Monoclinic Mg5ZnSe6 from first principles

Mg5ZnSe6 was derived from MgSe (R3m) by replacing 16.7% of the Mg by Zn in an ordered pattern.

Method
The DFT code relaxed the cell in r2SCAN, with the DFT code's soft PAW datasets, plane waves to 500 eV, Gaussian smearing of 0.02 eV. A copy was also relaxed with the hybrid HSE06 and PBEsol.

Computing times, on virtual CPUs of a shared AMD EPYC server
Method | k-points | One run
r2SCAN | 6×4×6 | 3 min on 1 CPU
PBEsol | 6×4×6 | 2.4 min on 1 CPU
r2SCAN+D3(BJ) | 6×4×6 | 1.8 min on 1 CPU
HSE06 | 4×3×4 | 77 s on 4 CPUs
One run is the wall time to compute the 12-atom cell from scratch, at fixed geometry with those k-points, plus any analysis of its bands, orbitals and charges, which differs between methods. Semilocal runs correct the energies, forces and stresses of HSE06 for a coarse k-mesh, and a single run's time leaves them out.

The HSE06 k-mesh is coarse, which can put its gap about 0.05 eV off.

Structure
data_Mg5ZnSe6
_symmetry_space_group_name_H-M 'Cm'
_symmetry_Int_Tables_number 8
_cell_length_a 20.521
_cell_length_b 4.177
_cell_length_c 7.245
_cell_angle_alpha 90
_cell_angle_beta 96.78
_cell_angle_gamma 90
loop_
_atom_site_label
_atom_site_fract_x
_atom_site_fract_y
_atom_site_fract_z
Zn1 0.9999 0 0.0011
Mg1 0.4995 0 0.4988
Mg2 0.1672 0 0.3871
Mg3 0.6648 0 0.8899
Mg4 0.3344 0 0.7803
Mg5 0.8347 0 0.2764
Se1 0.3741 0 0.459
Se2 0.8785 0 0.9594
Se3 0.0405 0 0.3379
Se4 0.538 0 0.8546
Se5 0.2074 0 0.7366
Se6 0.7087 0 0.2347

Mg has 4 Se at 2.55 to 2.60 Å; Zn has 4 Se at 2.47 to 2.51 Å.

Stability
At 0 K, r2SCAN finds no imaginary vibration at the zone centre. Its r2SCAN energy of mixing from MgSe and ZnSe in the R3m structure is +8 meV/atom.

Properties
Property | r2SCAN | HSE06 | PBEsol
Band gap (eV) | 2.89 | 3.26 | 2.16
Formation energy (eV/atom) | −1.357 | −1.319 | −1.117
Volume per atom (Å³) | 25.69 | 25.84 | 25.50
Mean static permittivity | 7.2 | n/a | 7.8
Bulk modulus (GPa) | n/a | n/a | 50
Harmonic-mean electron mass (m_e) | 0.207 | 0.196 | 0.172

In r2SCAN the gap is direct in this ordered cell; the valence edge is mainly Se p; the conduction edge is mainly Mg s, Zn s and Se s.